Relaxed structures: Cu2Te3

In Cu2Te3, every Te atom was replaced by S or Se. Each began in the structure of Cu2Te3, and the atoms and the lattice relaxed within its symmetry.

Cu2Te3 (R-3m), unstable to distortion according to a learned potential, relaxed in rVV10 (our DFT code):
{"group": "R-3m", "cell": {"a": 4.02, "c": 25.379}, "sites": [["Cu", "6c", 0, 0, 0.3987], ["Te", "3a", 0, 0, 0], ["Te", "6c", 0, 0, 0.2159]]}

Cu2Te3 (R-3m), unstable to distortion according to a learned potential, relaxed in HSE06+D3(BJ) (our DFT code):
{"group": "R-3m", "cell": {"a": 3.887, "c": 23.897}, "sites": [["Cu", "6c", 0, 0, 0.3974], ["Te", "3a", 0, 0, 0], ["Te", "6c", 0, 0, 0.2122]]}

Cu2Te3 (R-3m), unstable to distortion according to a learned potential, relaxed in LDA (CP2K):
{"group": "R-3m", "cell": {"a": 3.895, "c": 24.729}, "sites": [["Cu", "6c", 0, 0, 0.3979], ["Te", "3a", 0, 0, 0], ["Te", "6c", 0, 0, 0.2156]]}

Cu2S3 (R-3m), unstable to distortion according to a learned potential, relaxed in r2SCAN+D3(BJ) (our DFT code):
{"group": "R-3m", "cell": {"a": 3.435, "c": 21.515}, "sites": [["Cu", "6c", 0, 0, 0.4004], ["S", "3a", 0, 0, 0], ["S", "6c", 0, 0, 0.2106]]}

Cu2S3 (R-3m), unstable to distortion according to a learned potential, relaxed in rVV10 (our DFT code):
{"group": "R-3m", "cell": {"a": 3.526, "c": 22.231}, "sites": [["Cu", "6c", 0, 0, 0.4007], ["S", "3a", 0, 0, 0], ["S", "6c", 0, 0, 0.2138]]}

Cu2S3 (R-3m), unstable to distortion according to a learned potential, relaxed in HSE06+D3(BJ) (our DFT code):
{"group": "R-3m", "cell": {"a": 3.396, "c": 21.019}, "sites": [["Cu", "6c", 0, 0, 0.3998], ["S", "3a", 0, 0, 0], ["S", "6c", 0, 0, 0.2064]]}

Cu2S3 (R-3m), unstable to distortion according to a learned potential, relaxed in LDA (CP2K):
{"group": "R-3m", "cell": {"a": 3.401, "c": 21.223}, "sites": [["Cu", "6c", 0, 0, 0.4004], ["S", "3a", 0, 0, 0], ["S", "6c", 0, 0, 0.2101]]}

Cu2Se3 (R-3m), unstable to distortion according to a learned potential, relaxed in rVV10 (our DFT code):
{"group": "R-3m", "cell": {"a": 3.732, "c": 23.4}, "sites": [["Cu", "6c", 0, 0, 0.3997], ["Se", "3a", 0, 0, 0], ["Se", "6c", 0, 0, 0.214]]}

Cu2Se3 (R-3m), unstable to distortion according to a learned potential, relaxed in HSE06+D3(BJ) (our DFT code):
{"group": "R-3m", "cell": {"a": 3.615, "c": 21.986}, "sites": [["Cu", "6c", 0, 0, 0.3984], ["Se", "3a", 0, 0, 0], ["Se", "6c", 0, 0, 0.2092]]}

Cu2Se3 (R-3m), unstable to distortion according to a learned potential, relaxed in LDA (CP2K):
{"group": "R-3m", "cell": {"a": 3.611, "c": 22.436}, "sites": [["Cu", "6c", 0, 0, 0.3991], ["Se", "3a", 0, 0, 0], ["Se", "6c", 0, 0, 0.2119]]}

Cu2Se3 (R-3m), held on the lattice of Cu2Te3, relaxed in r2SCAN+D3(BJ) (our DFT code):
{"group": "R-3m", "cell": {"a": 3.918, "c": 24.742}, "sites": [["Cu", "6c", 0, 0, 0.3949], ["Se", "3a", 0, 0, 0], ["Se", "6c", 0, 0, 0.2315]]}

Cu2Se3 (R-3m), held on the lattice of Cu2Te3, relaxed in rVV10 (our DFT code):
{"group": "R-3m", "cell": {"a": 4.02, "c": 25.375}, "sites": [["Cu", "6c", 0, 0, 0.396], ["Se", "3a", 0, 0, 0], ["Se", "6c", 0, 0, 0.2315]]}

Cu2Se3 (R-3m), held on the lattice of Cu2Te3, relaxed in HSE06+D3(BJ) (our DFT code):
{"group": "R-3m", "cell": {"a": 3.886, "c": 23.901}, "sites": [["Cu", "6c", 0, 0, 0.3957], ["Se", "3a", 0, 0, 0], ["Se", "6c", 0, 0, 0.2291]]}

Cu2Se3 (R-3m), held on the lattice of Cu2Te3, relaxed in LDA (CP2K):
{"group": "R-3m", "cell": {"a": 3.895, "c": 24.729}, "sites": [["Cu", "6c", 0, 0, 0.3934], ["Se", "3a", 0, 0, 0], ["Se", "6c", 0, 0, 0.2339]]}
